Relaxed structures: AlAs

Biaxial strain was applied to AlAs in the (0001) plane. Positive strain is tensile. The atoms and the rest of the lattice relaxed, so that the only stress is the imposed one.

AlAs (P63mc), -3% biaxial strain in the (0001) plane, relaxed in LDA (VASP):
{"group": "P6_3mc", "cell": {"a": 3.862, "c": 6.651}, "sites": [["Al", "2b", "1/3", "2/3", 0.0046], ["As", "2b", "1/3", "2/3", 0.3714]]}

AlAs (P63mc), -1.5% biaxial strain in the (0001) plane, relaxed in LDA (VASP):
{"group": "P6_3mc", "cell": {"a": 3.922, "c": 6.598}, "sites": [["Al", "2b", "1/3", "2/3", 0.0026], ["As", "2b", "1/3", "2/3", 0.3734]]}

AlAs (P63mc), +1.5% biaxial strain in the (0001) plane, relaxed in LDA (VASP):
{"group": "P6_3mc", "cell": {"a": 4.042, "c": 6.5}, "sites": [["Al", "2b", "1/3", "2/3", 0.9991], ["As", "2b", "1/3", "2/3", 0.3769]]}

AlAs (P63mc), +3% biaxial strain in the (0001) plane, relaxed in LDA (VASP):
{"group": "P6_3mc", "cell": {"a": 4.101, "c": 6.456}, "sites": [["Al", "2b", "1/3", "2/3", 0.9975], ["As", "2b", "1/3", "2/3", 0.3785]]}

AlAs (P63mc), +3% biaxial strain in the (0001) plane, other dimensions held, relaxed in LDA (VASP):
{"group": "P6_3mc", "cell": {"a": 4.101, "c": 6.548}, "sites": [["Al", "2b", "1/3", "2/3", 0.9987], ["As", "2b", "1/3", "2/3", 0.3773]]}
